Relaxed structures: ZrSiS

Biaxial strain was applied to ZrSiS in the (001) plane. Positive strain is tensile. The atoms and the rest of the lattice relaxed, so that the only stress is the imposed one.

ZrSiS (P4/nmm), relaxed in PBEsol (GPAW):
{"group": "P4/nmm", "origin": 2, "cell": {"a": 3.523, "c": 7.999}, "sites": [["S", "2c", 0.25, 0.25, 0.3795], ["Si", "2a", 0.25, 0.75, 0], ["Zr", "2c", 0.25, 0.25, 0.7285]]}

ZrSiS (P4/nmm), -2.4% biaxial strain in the (001) plane, relaxed in PBEsol (GPAW):
{"group": "P4/nmm", "origin": 2, "cell": {"a": 3.438, "c": 8.147}, "sites": [["S", "2c", 0.25, 0.25, 0.3823], ["Si", "2a", 0.25, 0.75, 0], ["Zr", "2c", 0.25, 0.25, 0.7311]]}

ZrSiS (P4/nmm), -2.4% biaxial strain in the (001) plane, relaxed in PBE (VASP):
{"group": "P4/nmm", "origin": 2, "cell": {"a": 3.473, "c": 8.304}, "sites": [["S", "2c", 0.25, 0.25, 0.3772], ["Si", "2a", 0.25, 0.75, 0], ["Zr", "2c", 0.25, 0.25, 0.7351]]}

ZrSiS (P4/nmm), -1.2% biaxial strain in the (001) plane, relaxed in PBEsol (GPAW):
{"group": "P4/nmm", "origin": 2, "cell": {"a": 3.48, "c": 8.062}, "sites": [["S", "2c", 0.25, 0.25, 0.3803], ["Si", "2a", 0.25, 0.75, 0], ["Zr", "2c", 0.25, 0.25, 0.7298]]}

ZrSiS (P4/nmm), -1.2% biaxial strain in the (001) plane, relaxed in PBE (VASP):
{"group": "P4/nmm", "origin": 2, "cell": {"a": 3.516, "c": 8.183}, "sites": [["S", "2c", 0.25, 0.25, 0.3782], ["Si", "2a", 0.25, 0.75, 0], ["Zr", "2c", 0.25, 0.25, 0.7321]]}

ZrSiS (P4/nmm), +1.2% biaxial strain in the (001) plane, relaxed in PBEsol (GPAW):
{"group": "P4/nmm", "origin": 2, "cell": {"a": 3.565, "c": 7.944}, "sites": [["S", "2c", 0.25, 0.25, 0.3789], ["Si", "2a", 0.25, 0.75, 0], ["Zr", "2c", 0.25, 0.25, 0.7275]]}

ZrSiS (P4/nmm), +1.2% biaxial strain in the (001) plane, relaxed in PBE (VASP):
{"group": "P4/nmm", "origin": 2, "cell": {"a": 3.601, "c": 8.05}, "sites": [["S", "2c", 0.25, 0.25, 0.3779], ["Si", "2a", 0.25, 0.75, 0], ["Zr", "2c", 0.25, 0.25, 0.7294]]}

ZrSiS (P4/nmm), +2.4% biaxial strain in the (001) plane, relaxed in PBEsol (GPAW):
{"group": "P4/nmm", "origin": 2, "cell": {"a": 3.607, "c": 7.894}, "sites": [["S", "2c", 0.25, 0.25, 0.3783], ["Si", "2a", 0.25, 0.75, 0], ["Zr", "2c", 0.25, 0.25, 0.7268]]}

ZrSiS (P4/nmm), +2.4% biaxial strain in the (001) plane, relaxed in PBE (VASP):
{"group": "P4/nmm", "origin": 2, "cell": {"a": 3.644, "c": 7.996}, "sites": [["S", "2c", 0.25, 0.25, 0.3776], ["Si", "2a", 0.25, 0.75, 0], ["Zr", "2c", 0.25, 0.25, 0.7284]]}

ZrSiS (P4/nmm), +2.4% biaxial strain in the (001) plane, relaxed in r2SCAN (VASP):
{"group": "P4/nmm", "origin": 2, "cell": {"a": 3.641, "c": 7.99}, "sites": [["S", "2c", 0.25, 0.25, 0.3773], ["Si", "2a", 0.25, 0.75, 0], ["Zr", "2c", 0.25, 0.25, 0.7287]]}

ZrSiS (P4/nmm), +2.4% biaxial strain in the (001) plane, other dimensions held, relaxed in PBEsol (GPAW):
{"group": "P4/nmm", "origin": 2, "cell": {"a": 3.607, "c": 7.999}, "sites": [["S", "2c", 0.25, 0.25, 0.3783], ["Si", "2a", 0.25, 0.75, 0], ["Zr", "2c", 0.25, 0.25, 0.7279]]}

ZrSiS (P4/nmm), +2.4% biaxial strain in the (001) plane, other dimensions held, relaxed in PBE (VASP):
{"group": "P4/nmm", "origin": 2, "cell": {"a": 3.644, "c": 8.112}, "sites": [["S", "2c", 0.25, 0.25, 0.3771], ["Si", "2a", 0.25, 0.75, 0], ["Zr", "2c", 0.25, 0.25, 0.7299]]}
